Relaxed structures: LiSbTe2

In LiSbTe2, every Sb atom was replaced by Sc, V or Y. Each began in the structure of LiSbTe2, and the atoms and the lattice relaxed within its symmetry.

LiYTe2 (R-3m), held on the lattice of LiSbTe2, relaxed in PBEsol (VASP):
{"group": "R-3m", "cell": {"a": 4.274, "c": 20.757}, "sites": [["Li", "3b", 0, 0, 0.5], ["Te", "6c", 0, 0, 0.2472], ["Y", "3a", 0, 0, 0]]}
